MoSn3Te8 (P3m1)

This crystal was derived from MoSn3S8 (P3m1; itself made from SnS2 by substitution) by replacing S by Te.

rev-vdW-DF2: plane-wave DFT (VASP), gave the structure
mTASK: meta-GGA DFT (VASP), at the rev-vdW-DF2 geometry
r2SCAN+rVV10: meta-GGA DFT (VASP), relaxed for itself

Computing times, on virtual CPUs of a shared Intel Xeon server
Method | k-points | One run
rev-vdW-DF2 (VASP) | 9×9×1 | 4.4 min on 16 CPUs
mTASK (VASP) | 9×9×1 | 28 min on 4 CPUs
r2SCAN+rVV10 (VASP) | 9×9×1 | 7.4 min on 16 CPUs
HSE12 (VASP) | 5×5×1 | 23 min on 12 CPUs
One run is the wall time to compute the 12-atom cell from scratch, at fixed geometry with those k-points, plus any analysis of its bands, orbitals and charges, which differs between methods.

A machine-learned potential finds that this structure, once disturbed, distorts and gains at least 34 meV per atom. mTASK is a more strongly nonlocal form of the meta-GGA TASK, made for the gaps of low-dimensional materials. The density of states is a broadened average over interpolated bands, and can be 20% or more from the value at the Fermi level itself. The spins were started parallel, and another order may lie lower. A review of the runs doubts the spin moment per atom, density of states and formation energy from r2SCAN+rVV10 (VASP), as the run may have ended in a false, metastable or unconverged electronic or spin state.

The crystal is trigonal (P3m1). Its primitive cell in fractional coordinates:
a, b, c = 4.125, 4.125, 24.761 Å; α, β, γ = 90°, 90°, 120°
Te 0 0 0.3838
Te 0.6667 0.3333 0.1262
Te 0.3333 0.6667 0.0047
Te 0.3333 0.6667 0.2377
Te 0 0 0.8849
Te 0.6667 0.3333 0.6355
Te 0.3333 0.6667 0.4878
Te 0.3333 0.6667 0.7375
Mo 0 0 0.0654
Sn 0.6667 0.3333 0.3109
Sn 0.6667 0.3333 0.8132
Sn 0 0 0.5625

Property | Method and value
Formation energy (eV/atom) | rev-vdW-DF2 gives −0.032
Spin moment per atom (μB) | rev-vdW-DF2 gives 0.18, mTASK gives 0.19, r2SCAN+rVV10 gives 0.02
Volume per atom (Å³) | rev-vdW-DF2 gives 30.40
Density of states within 0.4 eV of E_F (states/eV per atom) | rev-vdW-DF2 gives 0.64, mTASK gives 0.39, r2SCAN+rVV10 gives 0.57

It has no band gap in rev-vdW-DF2, and the states at the Fermi level are mainly Te p and Mo d. With 12×12×2 k-points in place of 9×9×1, rev-vdW-DF2 converged to another spin state. The hybrid HSE06 in the program VASP has no result, as it failed a test of convergence.